Relaxed structures: SrAuZn2Ga

In SrAuZn2Ga, every Sr atom was replaced by Ca or Ba. Each began in the structure of SrAuZn2Ga, and the atoms and the lattice relaxed within its symmetry.

SrAuZn2Ga (I4mm), relaxed in PBEsol (our DFT code):
{"group": "I4mm", "cell": {"a": 4.369, "c": 10.611}, "sites": [["Au", "2a", 0, 0, 0.6166], ["Ga", "2a", 0, 0, 0.3761], ["Sr", "2a", 0, 0, 0.9998], ["Zn", "4b", 0, 0.5, 0.2531]]}

SrAuZn2Ga (I4mm), relaxed in PBEsol+D3(BJ) (GPAW):
{"group": "I4mm", "cell": {"a": 4.292, "c": 10.606}, "sites": [["Au", "2a", 0, 0, 0.6155], ["Ga", "2a", 0, 0, 0.3769], ["Sr", "2a", 0, 0, 0.9996], ["Zn", "4b", 0, 0.5, 0.2534]]}

SrAuZn2Ga (I4mm), relaxed in HSE06 (our DFT code):
{"group": "I4mm", "cell": {"a": 4.441, "c": 10.808}, "sites": [["Au", "2a", 0, 0, 0.6163], ["Ga", "2a", 0, 0, 0.3768], ["Sr", "2a", 0, 0, 0.9996], ["Zn", "4b", 0, 0.5, 0.253]]}

CaAuZn2Ga (I4mm), relaxed in PBEsol (our DFT code) (doubtful: two programs disagree under PBEsol):
{"group": "I4mm", "cell": {"a": 4.094, "c": 11.315}, "sites": [["Au", "2a", 0, 0, 0.6078], ["Ca", "2a", 0, 0, 0.0013], ["Ga", "2a", 0, 0, 0.3854], ["Zn", "4b", 0, 0.5, 0.2521]]}

CaAuZn2Ga (I4mm), relaxed in PBEsol+D3(BJ) (GPAW):
{"group": "I4mm", "cell": {"a": 4.002, "c": 11.388}, "sites": [["Au", "2a", 0, 0, 0.6066], ["Ca", "2a", 0, 0, 0.0007], ["Ga", "2a", 0, 0, 0.3867], ["Zn", "4b", 0, 0.5, 0.2524]]}

CaAuZn2Ga (I4mm), relaxed in HSE06 (our DFT code):
{"group": "I4mm", "cell": {"a": 4.293, "c": 10.916}, "sites": [["Au", "2a", 0, 0, 0.6118], ["Ca", "2a", 0, 0, 0.9996], ["Ga", "2a", 0, 0, 0.3814], ["Zn", "4b", 0, 0.5, 0.2529]]}

BaAuZn2Ga (I4mm), relaxed in PBEsol+D3(BJ) (GPAW):
{"group": "I4mm", "cell": {"a": 4.486, "c": 10.318}, "sites": [["Au", "2a", 0, 0, 0.6222], ["Ba", "2a", 0, 0, 0.9984], ["Ga", "2a", 0, 0, 0.371], ["Zn", "4b", 0, 0.5, 0.2536]]}

BaAuZn2Ga (I4mm), relaxed in HSE06 (our DFT code):
{"group": "I4mm", "cell": {"a": 4.645, "c": 10.573}, "sites": [["Au", "2a", 0, 0, 0.6219], ["Ba", "2a", 0, 0, 0.9975], ["Ga", "2a", 0, 0, 0.3709], ["Zn", "4b", 0, 0.5, 0.2541]]}

CaAuZn2Ga (I4mm), held on the lattice of SrAuZn2Ga, relaxed in r2SCAN (our DFT code):
{"group": "I4mm", "cell": {"a": 4.407, "c": 10.668}, "sites": [["Au", "2a", 0, 0, 0.6155], ["Ca", "2a", 0, 0, 0.0003], ["Ga", "2a", 0, 0, 0.377], ["Zn", "4b", 0, 0.5, 0.2529]]}

CaAuZn2Ga (I4mm), held on the lattice of SrAuZn2Ga, relaxed in PBEsol (our DFT code):
{"group": "I4mm", "cell": {"a": 4.369, "c": 10.611}, "sites": [["Au", "2a", 0, 0, 0.6155], ["Ca", "2a", 0, 0, 0.0004], ["Ga", "2a", 0, 0, 0.3781], ["Zn", "4b", 0, 0.5, 0.2524]]}

CaAuZn2Ga (I4mm), held on the lattice of SrAuZn2Ga, relaxed in PBEsol+D3(BJ) (GPAW):
{"group": "I4mm", "cell": {"a": 4.291, "c": 10.61}, "sites": [["Au", "2a", 0, 0, 0.6144], ["Ca", "2a", 0, 0, 0.0001], ["Ga", "2a", 0, 0, 0.3787], ["Zn", "4b", 0, 0.5, 0.2527]]}

CaAuZn2Ga (I4mm), held on the lattice of SrAuZn2Ga, relaxed in HSE06 (our DFT code):
{"group": "I4mm", "cell": {"a": 4.441, "c": 10.808}, "sites": [["Au", "2a", 0, 0, 0.6148], ["Ca", "2a", 0, 0, 0.0005], ["Ga", "2a", 0, 0, 0.3795], ["Zn", "4b", 0, 0.5, 0.2519]]}
